Relaxed structures: InAlO3

In InAlO3, every O atom was replaced by S or Se. Each began in the structure of InAlO3, and the atoms and the lattice relaxed within its symmetry.

InAlO3 (R-3), relaxed in WC (SIESTA):
{"group": "R-3", "cell": {"a": 5.146, "c": 14.045}, "sites": [["Al", "6c", 0, 0, 0.3457], ["In", "6c", 0, 0, 0.1338], ["O", "18f", 0.0192, 0.3868, 0.9242]]}

InAlS3 (R-3), relaxed in r2SCAN (VASP):
{"group": "R-3", "cell": {"a": 6.296, "c": 17.16}, "sites": [["Al", "6c", 0, 0, 0.3437], ["In", "6c", 0, 0, 0.1388], ["S", "18f", 0.0196, 0.3772, 0.9213]]}

InAlS3 (R-3), relaxed in WC (SIESTA):
{"group": "R-3", "cell": {"a": 6.322, "c": 17.123}, "sites": [["Al", "6c", 0, 0, 0.3441], ["In", "6c", 0, 0, 0.1358], ["S", "18f", 0.0208, 0.6398, 0.9208]]}

InAlSe3 (R-3), relaxed in r2SCAN (VASP):
{"group": "R-3", "cell": {"a": 6.648, "c": 18.092}, "sites": [["Al", "6c", 0, 0, 0.3435], ["In", "6c", 0, 0, 0.1385], ["Se", "18f", 0.0202, 0.6426, 0.9205]]}

InAlSe3 (R-3), relaxed in WC (SIESTA):
{"group": "R-3", "cell": {"a": 6.667, "c": 18.026}, "sites": [["Al", "6c", 0, 0, 0.3435], ["In", "6c", 0, 0, 0.1355], ["Se", "18f", 0.0207, 0.6394, 0.9199]]}
